Relaxed structures: Sr3CaO4

In Sr3CaO4, a fraction x of the O atoms was replaced by S. Every composition used one cell of 8 atoms with 4 of these sites, and the atoms and the lattice relaxed.

Sr3CaO4 (Cmmm), relaxed in AM05 (VASP):
{"group": "Cmmm", "cell": {"a": 7.168, "b": 10.128, "c": 3.582}, "sites": [["Ca", "2b", 0, 0.5, 0], ["O", "4h", 0.2413, 0.5, 0.5], ["O", "4i", 0, 0.2549, 0], ["Sr", "2a", 0, 0, 0], ["Sr", "4f", 0.25, 0.25, 0.5]]}

Sr3CaO4 (Cmmm), relaxed in r2SCAN+D3(BJ)-ATM (our DFT code):
{"group": "Cmmm", "cell": {"a": 7.158, "b": 10.114, "c": 3.576}, "sites": [["Ca", "2b", 0, 0.5, 0], ["O", "4h", 0.2409, 0.5, 0.5], ["O", "4i", 0, 0.2551, 0], ["Sr", "2a", 0, 0, 0], ["Sr", "4f", 0.25, 0.25, 0.5]]}

Sr3CaO4 (Cmmm), relaxed in MS-PBEl (VASP):
{"group": "Cmmm", "cell": {"a": 7.264, "b": 10.268, "c": 3.63}, "sites": [["Ca", "2b", 0, 0.5, 0], ["O", "4h", 0.2418, 0.5, 0.5], ["O", "4i", 0, 0.2547, 0], ["Sr", "2a", 0, 0, 0], ["Sr", "4f", 0.25, 0.25, 0.5]]}

Sr3CaSO3 (Amm2), unstable to distortion according to a learned potential, relaxed in PBEsol (our DFT code):
{"group": "Amm2", "cell": {"a": 3.689, "b": 10.67, "c": 7.432}, "sites": [["Ca", "2a", 0, 0, 0.523], ["O", "2b", 0.5, 0, 0.7398], ["O", "4d", 0, 0.2496, 0.5029], ["S", "2b", 0.5, 0, 0.263], ["Sr", "2a", 0, 0, 0.9781], ["Sr", "4e", 0.5, 0.2392, 0.7451]]}

Sr3CaSO3 (Amm2), unstable to distortion according to a learned potential, relaxed in AM05 (VASP):
{"group": "Amm2", "cell": {"a": 3.708, "b": 10.732, "c": 7.47}, "sites": [["Ca", "2a", 0, 0, 0.5228], ["O", "2b", 0.5, 0, 0.7398], ["O", "4d", 0, 0.2498, 0.5031], ["S", "2b", 0.5, 0, 0.2632], ["Sr", "2a", 0, 0, 0.9785], ["Sr", "4e", 0.5, 0.2395, 0.7448]]}

Sr3CaSO3 (Amm2), unstable to distortion according to a learned potential, relaxed in r2SCAN+D3(BJ)-ATM (our DFT code):
{"group": "Amm2", "cell": {"a": 3.709, "b": 10.716, "c": 7.466}, "sites": [["Ca", "2a", 0, 0, 0.523], ["O", "2b", 0.5, 0, 0.7397], ["O", "4d", 0, 0.2491, 0.5027], ["S", "2b", 0.5, 0, 0.2628], ["Sr", "2a", 0, 0, 0.9776], ["Sr", "4e", 0.5, 0.239, 0.7457]]}

Sr3CaSO3 (Amm2), unstable to distortion according to a learned potential, relaxed in MS-PBEl (VASP):
{"group": "Amm2", "cell": {"a": 3.771, "b": 10.883, "c": 7.585}, "sites": [["Ca", "2a", 0, 0, 0.5214], ["O", "2b", 0.5, 0, 0.7407], ["O", "4d", 0, 0.2488, 0.504], ["S", "2b", 0.5, 0, 0.2617], ["Sr", "2a", 0, 0, 0.9784], ["Sr", "4e", 0.5, 0.2395, 0.7449]]}

Sr3CaS2O2 (Cmmm), unstable to distortion according to a learned potential, relaxed in PBEsol (our DFT code):
{"group": "Cmmm", "cell": {"a": 7.932, "b": 10.927, "c": 3.971}, "sites": [["Ca", "2b", 0, 0.5, 0], ["O", "4h", 0.2497, 0, 0.5], ["S", "4i", 0, 0.2572, 0], ["Sr", "2a", 0, 0, 0], ["Sr", "4f", 0.25, 0.25, 0.5]]}

Sr3CaS2O2 (Cmmm), unstable to distortion according to a learned potential, relaxed in AM05 (VASP):
{"group": "Cmmm", "cell": {"a": 7.975, "b": 10.98, "c": 3.992}, "sites": [["Ca", "2b", 0, 0.5, 0], ["O", "4h", 0.2497, 0, 0.5], ["S", "4i", 0, 0.2573, 0], ["Sr", "2a", 0, 0, 0], ["Sr", "4f", 0.25, 0.25, 0.5]]}

Sr3CaS2O2 (Cmmm), unstable to distortion according to a learned potential, relaxed in r2SCAN+D3(BJ)-ATM (our DFT code):
{"group": "Cmmm", "cell": {"a": 7.979, "b": 10.989, "c": 3.994}, "sites": [["Ca", "2b", 0, 0.5, 0], ["O", "4h", 0.2497, 0.5, 0.5], ["S", "4i", 0, 0.2573, 0], ["Sr", "2a", 0, 0, 0], ["Sr", "4f", 0.25, 0.25, 0.5]]}

Sr3CaS2O2 (Cmmm), unstable to distortion according to a learned potential, relaxed in MS-PBEl (VASP):
{"group": "Cmmm", "cell": {"a": 8.102, "b": 11.165, "c": 4.055}, "sites": [["Ca", "2b", 0, 0.5, 0], ["O", "4h", 0.2498, 0.5, 0.5], ["S", "4i", 0, 0.2568, 0], ["Sr", "2a", 0, 0, 0], ["Sr", "4f", 0.25, 0.25, 0.5]]}

Sr3CaS3O (Amm2), relaxed in PBEsol (our DFT code):
{"group": "Amm2", "cell": {"a": 4.12, "b": 11.172, "c": 8.269}, "sites": [["Ca", "2a", 0, 0, 0.4679], ["O", "2b", 0.5, 0, 0.7897], ["S", "2b", 0.5, 0, 0.2524], ["S", "4d", 0, 0.2402, 0.5036], ["Sr", "2a", 0, 0, 0.9786], ["Sr", "4e", 0.5, 0.223, 0.752]]}

Sr3CaS3O (Amm2), relaxed in AM05 (VASP):
{"group": "Amm2", "cell": {"a": 4.154, "b": 11.188, "c": 8.401}, "sites": [["Ca", "2a", 0, 0, 0.4569], ["O", "2b", 0.5, 0, 0.7987], ["S", "2b", 0.5, 0, 0.2502], ["S", "4d", 0, 0.2388, 0.5046], ["Sr", "2a", 0, 0, 0.9795], ["Sr", "4e", 0.5, 0.221, 0.7528]]}

Sr3CaS3O (Amm2), relaxed in r2SCAN+D3(BJ)-ATM (our DFT code):
{"group": "Amm2", "cell": {"a": 4.139, "b": 11.274, "c": 8.263}, "sites": [["Ca", "2a", 0, 0, 0.4769], ["O", "2b", 0.5, 0, 0.7805], ["S", "2b", 0.5, 0, 0.2546], ["S", "4d", 0, 0.2411, 0.5032], ["Sr", "2a", 0, 0, 0.9782], ["Sr", "4e", 0.5, 0.2248, 0.7517]]}

Sr3CaS3O (Amm2), relaxed in MS-PBEl (VASP):
{"group": "Amm2", "cell": {"a": 4.228, "b": 11.359, "c": 8.551}, "sites": [["Ca", "2a", 0, 0, 0.4562], ["O", "2b", 0.5, 0, 0.7981], ["S", "2b", 0.5, 0, 0.2495], ["S", "4d", 0, 0.2388, 0.505], ["Sr", "2a", 0, 0, 0.98], ["Sr", "4e", 0.5, 0.2208, 0.7531]]}

Sr3CaS4 (Cmmm), relaxed in r2SCAN (our DFT code):
{"group": "Cmmm", "cell": {"a": 8.431, "b": 11.92, "c": 4.214}, "sites": [["Ca", "2b", 0, 0.5, 0], ["S", "4h", 0.2414, 0.5, 0.5], ["S", "4i", 0, 0.2545, 0], ["Sr", "2a", 0, 0, 0], ["Sr", "4f", 0.25, 0.25, 0.5]]}

Sr3CaS4 (Cmmm), relaxed in AM05 (VASP):
{"group": "Cmmm", "cell": {"a": 8.375, "b": 11.842, "c": 4.187}, "sites": [["Ca", "2b", 0, 0.5, 0], ["S", "4h", 0.2415, 0.5, 0.5], ["S", "4i", 0, 0.2544, 0], ["Sr", "2a", 0, 0, 0], ["Sr", "4f", 0.25, 0.25, 0.5]]}

Sr3CaS4 (Cmmm), relaxed in r2SCAN+D3(BJ)-ATM (our DFT code):
{"group": "Cmmm", "cell": {"a": 8.392, "b": 11.865, "c": 4.195}, "sites": [["Ca", "2b", 0, 0.5, 0], ["S", "4h", 0.2413, 0.5, 0.5], ["S", "4i", 0, 0.2545, 0], ["Sr", "2a", 0, 0, 0], ["Sr", "4f", 0.25, 0.25, 0.5]]}

Sr3CaS4 (Cmmm), relaxed in MS-PBEl (VASP):
{"group": "Cmmm", "cell": {"a": 8.52, "b": 12.048, "c": 4.26}, "sites": [["Ca", "2b", 0, 0.5, 0], ["S", "4h", 0.242, 0.5, 0.5], ["S", "4i", 0, 0.2542, 0], ["Sr", "2a", 0, 0, 0], ["Sr", "4f", 0.25, 0.25, 0.5]]}
